Trigonal CdPtH6 from first principles

CdPtH6 was modelled from CdPtF6 (R-3) by replacing F by H.

How was it computed?
PBEsol: plane-wave DFT (GPAW), gave the structure
HSE06@PBE: hybrid DFT (GPAW), at the PBEsol geometry
SevenNet-l3i5: machine-learned potential, relaxed for itself

Computing times, on virtual CPUs of a shared server
Method | k-points | One run
PBEsol (GPAW) | 6×6×6 | 2.7 min on 2 CPUs
HSE06@PBE (GPAW) | 4×4×4 | 1.7 min on 2 CPUs
SevenNet-l3i5 | n/a | 1.9 s on 1 CPU
One run is the wall time to compute the 8-atom cell from scratch, at fixed geometry with those k-points, plus any analysis of its bands, orbitals and charges, which differs between methods.

A machine-learned potential finds that this structure, once disturbed, distorts and gains at least 76 meV per atom. Spin-orbit coupling is left out of the properties listed below, though the crystal holds Pt.

Where are the atoms?
The crystal is trigonal (R-3). Its primitive cell in extended XYZ format, in Å:
8
Lattice="2.2739 -1.3128 -3.9924 -2.2739 -1.3128 -3.9924 0 2.6256 -3.9924" pbc="T T T"
H -0.798 -1.11 -6.897
H -0.562 1.246 -6.897
H -1.36 0.136 -5.08
H 0.562 -1.246 -5.08
H 0.798 1.11 -5.08
H 1.36 -0.136 -6.897
Cd 0 0 0
Pt 0 0 -5.989

What does the calculation predict?
Property | Method and value
Band gap (eV) | PBEsol gives 0.75, HSE06@PBE gives 1.66
Formation energy (eV/atom) | PBEsol gives 0.041, SevenNet-l3i5 gives 0.078
Volume per atom (Å³) | PBEsol gives 8.94, SevenNet-l3i5 gives 10.39
Bulk modulus (GPa) | SevenNet-l3i5 gives 19
Harmonic-mean electron mass (m_e) | PBEsol gives 0.352
Shear modulus (GPa) | SevenNet-l3i5 gives 4

In PBEsol the gap is indirect; the valence edge is mainly H s and Pt p; the conduction edge is mainly Pt d and Cd s.

What is known of its stability?
At 0 K, local-orbital PBE in the program SIESTA finds a vibration that is very soft or unstable. In PBEsol it is unstable against its elements.